Relaxed structures: CaZn4Al2

Films of CaZn4Al2 with (101) faces were cut to different thicknesses. Each has the bulk's composition, and bare surfaces. Indices refer to the conventional cell of the ordered crystal (I4/mmm). The in-plane lattice was held at the bulk's, and all atoms relaxed.

CaZn4Al2 (I4/mmm), relaxed in PBEsol:
{"group": "I4/mmm", "cell": {"a": 6.766, "c": 5.158}, "sites": [["Al", "4d", 0, 0.5, 0.25], ["Ca", "2a", 0, 0, 0], ["Zn", "8h", 0.1917, 0.1917, 0.5]]}

CaZn4Al2 (I4/mmm), relaxed in r2SCAN+D3(BJ)-ATM:
{"group": "I4/mmm", "cell": {"a": 6.74, "c": 5.164}, "sites": [["Al", "4d", 0, 0.5, 0.25], ["Ca", "2a", 0, 0, 0], ["Zn", "8h", 0.192, 0.192, 0.5]]}

The (101) surface of CaZn4Al2 (I4/mmm), 4.1 Å film, relaxed in r2SCAN:
7
Lattice="5.4517 -0.0022 0 -1.2297 5.3112 0 0 0 15.5291" pbc="T T F"
Zn 0.328 1.344 6.525
Zn 2.986 4.686 6.525
Al 0.319 4.08 6.671
Ca 2.996 1.951 7.765
Al -1.009 5.136 8.858
Zn 0.212 2.56 9.004
Zn 1.776 4.527 9.004

The (101) surface of CaZn4Al2 (I4/mmm), 4.1 Å film, relaxed in PBEsol:
7
Lattice="5.4352 0 0 -1.2238 5.2956 0 0 0 15.5291" pbc="T T F"
Zn 0.329 1.347 6.533
Zn 2.973 4.672 6.533
Al 0.315 4.072 6.666
Ca 2.988 1.947 7.765
Al -0.999 5.117 8.863
Zn 0.211 2.546 8.996
Zn 1.778 4.517 8.996

The (101) surface of CaZn4Al2 (I4/mmm), 4.1 Å film, relaxed in r2SCAN+D3(BJ)-ATM:
7
Lattice="5.4203 -0.0047 0 -1.2251 5.28 0 0 0 15.5291" pbc="T T F"
Zn 0.329 1.337 6.518
Zn 2.966 4.654 6.518
Al 0.311 4.059 6.666
Ca 2.978 1.938 7.765
Al -1.001 5.102 8.863
Zn 0.206 2.543 9.011
Zn 1.764 4.502 9.011

The (101) surface of CaZn4Al2 (I4/mmm), 8.2 Å film, relaxed in r2SCAN:
14
Lattice="5.4517 -0.0022 0 -1.2297 5.3112 0 0 0 19.6312" pbc="T T F"
Zn 0.209 1.391 6.485
Zn 2.914 4.792 6.485
Al 0.397 4.018 6.642
Ca 2.921 2.01 7.63
Al -0.93 5.073 8.724
Zn 0.125 2.57 9.08
Zn 1.746 4.609 9.08
Zn 1.79 1.246 10.551
Zn 3.411 3.285 10.551
Al 4.466 0.782 10.907
Ca 0.614 3.845 12.001
Al 3.139 1.837 12.989
Zn 0.622 1.062 13.146
Zn 3.327 4.464 13.146

The (101) surface of CaZn4Al2 (I4/mmm), 8.2 Å film, relaxed in PBEsol:
14
Lattice="5.4352 0 0 -1.2238 5.2956 0 0 0 19.6312" pbc="T T F"
Zn 0.225 1.387 6.513
Zn 2.911 4.764 6.513
Al 0.387 4.015 6.638
Ca 2.914 2.005 7.652
Al -0.923 5.057 8.732
Zn 0.124 2.561 9.076
Zn 1.744 4.598 9.076
Zn 1.783 1.241 10.555
Zn 3.403 3.278 10.555
Al 4.451 0.783 10.899
Ca 0.613 3.835 11.979
Al 3.141 1.825 12.993
Zn 0.617 1.075 13.118
Zn 3.302 4.453 13.118

The (101) surface of CaZn4Al2 (I4/mmm), 8.2 Å film, relaxed in r2SCAN+D3(BJ)-ATM:
14
Lattice="5.4203 -0.0047 0 -1.2251 5.28 0 0 0 19.6312" pbc="T T F"
Zn 0.214 1.383 6.488
Zn 2.896 4.755 6.488
Al 0.389 3.997 6.645
Ca 2.909 1.992 7.642
Al -0.929 5.045 8.726
Zn 0.123 2.554 9.081
Zn 1.735 4.58 9.081
Zn 1.778 1.238 10.55
Zn 3.39 3.265 10.55
Al 4.442 0.774 10.905
Ca 0.604 3.826 11.989
Al 3.124 1.822 12.986
Zn 0.616 1.063 13.143
Zn 3.298 4.436 13.143

The (101) surface of CaZn4Al2 (I4/mmm), 12.3 Å film, relaxed in r2SCAN:
21
Lattice="5.4517 -0.0022 0 -1.2297 5.3112 0 0 0 23.7332" pbc="T T F"
Zn 0.159 1.406 6.467
Zn 2.888 4.837 6.467
Al 0.37 4.039 6.611
Ca 2.896 2.03 7.617
Al -0.938 5.08 8.705
Zn 0.115 2.562 9.034
Zn 1.751 4.62 9.034
Zn 1.777 1.272 10.561
Zn 3.383 3.291 10.561
Al 4.526 0.734 10.859
Ca 0.54 3.904 11.867
Al 3.235 1.761 12.874
Zn 0.533 1.225 13.172
Zn 3.149 4.514 13.172
Zn -0.672 3.188 14.699
Zn 0.965 5.246 14.699
Al 2.018 2.728 15.028
Ca 4.866 0.464 16.116
Al 0.71 3.768 17.122
Zn 2.15 1.09 17.266
Zn 3.644 2.968 17.266

The (101) surface of CaZn4Al2 (I4/mmm), 12.3 Å film, relaxed in PBEsol:
21
Lattice="5.4352 0 0 -1.2238 5.2956 0 0 0 23.7332" pbc="T T F"
Zn 0.179 1.401 6.501
Zn 2.887 4.806 6.501
Al 0.354 4.041 6.608
Ca 2.89 2.024 7.657
Al -0.932 5.064 8.722
Zn 0.114 2.558 9.043
Zn 1.745 4.609 9.043
Zn 1.768 1.27 10.572
Zn 3.372 3.287 10.572
Al 4.512 0.734 10.863
Ca 0.54 3.893 11.867
Al 3.226 1.757 12.87
Zn 0.535 1.221 13.162
Zn 3.143 4.499 13.162
Zn -0.665 3.177 14.69
Zn 0.966 5.228 14.69
Al 2.012 2.722 15.011
Ca 4.848 0.467 16.076
Al 0.725 3.746 17.125
Zn 2.125 1.09 17.232
Zn 3.628 2.98 17.232

The (101) surface of CaZn4Al2 (I4/mmm), 12.3 Å film, relaxed in r2SCAN+D3(BJ)-ATM:
21
Lattice="5.4203 -0.0047 0 -1.2251 5.28 0 0 0 23.7332" pbc="T T F"
Zn 0.173 1.394 6.479
Zn 2.876 4.793 6.479
Al 0.363 4.017 6.619
Ca 2.887 2.01 7.639
Al -0.934 5.049 8.716
Zn 0.115 2.547 9.045
Zn 1.74 4.59 9.045
Zn 1.766 1.26 10.568
Zn 3.365 3.271 10.568
Al 4.499 0.728 10.862
Ca 0.535 3.88 11.867
Al 3.216 1.748 12.871
Zn 0.53 1.22 13.165
Zn 3.126 4.485 13.165
Zn -0.67 3.17 14.688
Zn 0.955 5.214 14.688
Al 2.004 2.712 15.017
Ca 4.828 0.466 16.095
Al 0.707 3.743 17.114
Zn 2.122 1.087 17.254
Zn 3.614 2.963 17.254
